Relaxed structures: BiTaO4

The amount of Ni in BiTaO4 was varied, by putting it in place of one Bi atom (site 2 of 2) in cells of 48 and 24 atoms. In each cell the atoms and the lattice relaxed.

Ni substituting for Bi (site 2 of 2) in BiTaO4 (P-1), 12.5% Ni, spin-polarized, relaxed in HSE06:
48
Lattice="5.1039 7.6852 0.0274 5.5702 1.6447 -7.6467 -5.5581 1.6595 -7.6429" pbc="T T T"
O 2.104 6.293 -13.285
O 5.455 9.643 -12.807
O 2.701 9.032 -12.57
Bi 1.111 3.976 -12.442
O 3.996 5.042 -11.8
O 0.959 7.574 -11.059
O 6.384 7.584 -11.092
Bi 3.892 8.733 -10.551
O 2.344 3.515 -10.151
O -0.256 2.992 -10.059
Ta -1.493 4.642 -9.974
Ta 3.908 4.65 -9.937
O 2.953 6.35 -9.636
Ni 1.37 2.232 -9.43
O 5.632 5.559 -9.399
O 0.075 5.607 -9.249
Ta 6.829 6.974 -9.125
O 7.934 8.819 -9.127
Ta 1.236 7.045 -9.049
O 2.467 8.83 -8.916
O -0.109 8.473 -8.768
O 5.501 8.519 -8.834
Bi -4.044 2.778 -8.53
O -2.016 4.149 -8.022
O 3.67 4.263 -7.959
O 7.07 6.826 -7.261
O 1.579 6.863 -7.185
Bi 3.676 8.262 -6.649
Bi 9.227 8.283 -6.65
O 5.321 2.625 -6.494
O -2.938 2.17 -6.401
O -0.361 2.552 -6.371
Ta 3.851 3.987 -6.15
O 2.784 2.203 -6.075
Ta -1.681 3.96 -6.146
O -0.557 5.437 -5.906
O 4.965 5.504 -5.831
O 2.2 4.749 -5.488
Ta 6.682 6.278 -5.263
Ta 1.11 6.356 -5.25
O 5.552 7.972 -5.058
O 2.614 7.556 -4.821
Bi 1.131 2.278 -4.673
O 4.417 3.415 -4.128
Bi 4.05 7.103 -2.952
O 2.608 1.768 -2.795
O -0.458 1.406 -2.539
O 2.91 4.564 -2.079

Ni substituting for Bi (site 2 of 2) in BiTaO4 (P-1), 12.5% Ni, spin-polarized, relaxed in PBEsol:
48
Lattice="5.0854 7.6723 0.0757 5.5155 1.6167 -7.5717 -5.5393 1.6096 -7.5988" pbc="T T T"
O 2.006 6.159 -13.117
O 5.364 9.552 -12.65
O 2.648 8.916 -12.41
Bi 1.077 3.917 -12.294
O 3.987 4.968 -11.707
O 0.857 7.491 -10.927
O 6.248 7.497 -10.941
Bi 3.891 8.635 -10.481
O -0.267 2.954 -9.972
O 2.306 3.479 -10.026
Ta -1.479 4.573 -9.882
Ta 3.891 4.598 -9.816
O 2.969 6.34 -9.592
Ni 1.335 2.175 -9.346
O 5.63 5.453 -9.259
O 0.091 5.521 -9.126
Ta 6.798 6.924 -9.03
Ta 1.228 6.99 -8.957
O 7.884 8.759 -8.983
O 2.437 8.768 -8.824
O 5.455 8.451 -8.66
O -0.138 8.375 -8.594
Bi -4.086 2.735 -8.444
O -2.078 4.16 -7.978
O 3.591 4.244 -7.876
O 1.622 6.77 -7.086
O 7.059 6.761 -7.149
Bi 3.691 8.211 -6.609
Bi 9.159 8.247 -6.593
O 5.297 2.625 -6.473
O -2.928 2.13 -6.376
O -0.356 2.547 -6.401
Ta -1.685 3.909 -6.104
Ta 3.808 3.954 -6.051
O 2.764 2.184 -5.982
O -0.584 5.419 -5.872
O 4.867 5.542 -5.792
O 2.152 4.673 -5.347
Ta 6.613 6.237 -5.196
Ta 1.085 6.321 -5.193
O 5.484 7.942 -4.97
O 2.576 7.513 -4.715
Bi 1.082 2.288 -4.574
O 4.485 3.431 -4.099
Bi 4.045 7.037 -2.943
O 2.584 1.81 -2.814
O -0.42 1.384 -2.514
O 2.949 4.615 -2.102

Ni substituting for Bi (site 2 of 2) in BiTaO4 (P-1), 12.5% Ni, spin-polarized, relaxed in r2SCAN:
48
Lattice="5.1072 7.6774 0.0255 5.5612 1.6533 -7.6268 -5.5618 1.6597 -7.6341" pbc="T T T"
O 2.074 6.276 -13.254
O 5.437 9.646 -12.774
O 2.688 9.023 -12.533
Bi 1.11 3.997 -12.401
O 3.994 5.035 -11.789
O 6.356 7.584 -11.055
O 0.929 7.562 -11.033
Bi 3.895 8.707 -10.561
O 2.324 3.526 -10.121
O -0.272 2.995 -10.038
Ta -1.493 4.635 -9.962
Ta 3.908 4.648 -9.914
O 2.965 6.364 -9.633
Ni 1.354 2.238 -9.396
O 5.642 5.537 -9.372
O 0.084 5.588 -9.221
Ta 6.829 6.974 -9.106
O 7.936 8.82 -9.088
Ta 1.234 7.04 -9.032
O 2.462 8.83 -8.911
O 5.493 8.509 -8.78
O -0.118 8.455 -8.721
Bi -4.078 2.783 -8.499
O -2.042 4.178 -8.023
O 3.642 4.272 -7.948
O 1.598 6.845 -7.165
O 7.08 6.815 -7.237
Bi 3.704 8.257 -6.672
Bi 9.228 8.276 -6.658
O 5.327 2.643 -6.503
O -2.942 2.167 -6.412
O -0.355 2.569 -6.409
Ta -1.68 3.959 -6.152
O 2.783 2.207 -6.052
Ta 3.843 3.99 -6.133
O -0.569 5.451 -5.902
O 4.94 5.533 -5.834
O 2.192 4.74 -5.45
Ta 6.671 6.276 -5.252
Ta 1.108 6.363 -5.243
O 5.542 7.977 -5.047
O 2.607 7.564 -4.794
Bi 1.125 2.3 -4.636
O 4.45 3.432 -4.13
Bi 4.042 7.071 -2.975
O 2.6 1.788 -2.821
O -0.454 1.394 -2.537
O 2.929 4.586 -2.097

Ni substituting for Bi (site 2 of 2) in BiTaO4 (P-1), 25% Ni, spin-polarized, relaxed in HSE06:
24
Lattice="5.5274 -0.0041 0.0229 -0.4529 7.6756 0.0608 0.026 -1.6174 7.6794" pbc="T T T"
O 1.516 5.197 0.475
Bi 3.674 6.656 1.079
O 5.259 0.968 1.25
O 2.727 0.556 1.473
Ta 3.828 2.317 1.509
O 4.942 3.821 1.904
O 2.135 3.048 2.173
Ta 1.093 4.666 2.448
O -0.087 6.353 2.596
O 2.646 5.836 2.843
Bi 1.098 0.711 2.888
O 4.192 1.705 3.596
O 0.885 4.314 4.282
Bi 3.948 5.419 4.731
O 2.437 0.171 5.121
O 5.257 -0.289 5.278
Ta 3.993 1.339 5.426
O 2.949 3.016 5.666
Ni 1.383 -1.026 5.909
O 0.083 2.328 6.005
Ta 1.282 3.715 6.29
O 2.375 5.562 6.287
O -0.05 5.251 6.532
O 3.641 1.017 7.396

Ni substituting for Bi (site 2 of 2) in BiTaO4 (P-1), 25% Ni, spin-polarized, relaxed in PBEsol:
24
Lattice="5.4957 0.0006 0.032 -0.4439 7.6589 0.1086 0.0374 -1.5649 7.6194" pbc="T T T"
O 1.56 5.177 0.522
Bi 3.664 6.655 1.069
O 5.239 1.006 1.215
O 2.711 0.563 1.481
Ta 3.799 2.317 1.53
O 4.875 3.873 1.884
O 2.08 3.002 2.228
Ta 1.078 4.659 2.448
O -0.113 6.337 2.637
Bi 1.069 0.733 2.918
O 2.621 5.814 2.885
O 4.232 1.756 3.571
O 0.827 4.294 4.299
Bi 3.977 5.411 4.7
O 2.424 0.24 5.112
O 5.255 -0.228 5.251
Ta 4.012 1.368 5.424
O 2.998 3.103 5.6
Ni 1.386 -0.993 5.853
O 0.13 2.328 6.029
Ta 1.316 3.749 6.258
O 2.394 5.592 6.288
O -0.033 5.275 6.568
O 3.571 1.103 7.35

Ni substituting for Bi (site 2 of 2) in BiTaO4 (P-1), 25% Ni, spin-polarized, relaxed in r2SCAN:
24
Lattice="5.5248 -0.0036 0.024 -0.4519 7.6645 0.0559 0.0275 -1.6198 7.6655" pbc="T T T"
O 1.534 5.182 0.48
Bi 3.682 6.641 1.046
O 5.265 0.981 1.22
O 2.723 0.551 1.455
Ta 3.824 2.311 1.498
O 4.923 3.833 1.89
O 2.121 3.029 2.18
Ta 1.09 4.659 2.441
O -0.094 6.343 2.594
O 2.639 5.831 2.847
Bi 1.097 0.72 2.893
O 4.2 1.701 3.578
O 0.873 4.293 4.282
Bi 3.952 5.385 4.702
O 2.423 0.177 5.115
O 5.25 -0.291 5.276
Ta 4.003 1.325 5.417
O 2.972 3.03 5.638
Ni 1.382 -1.027 5.909
O 0.101 2.3 6.006
Ta 1.295 3.703 6.276
O 2.389 5.553 6.286
O -0.047 5.234 6.542
O 3.605 1.032 7.373
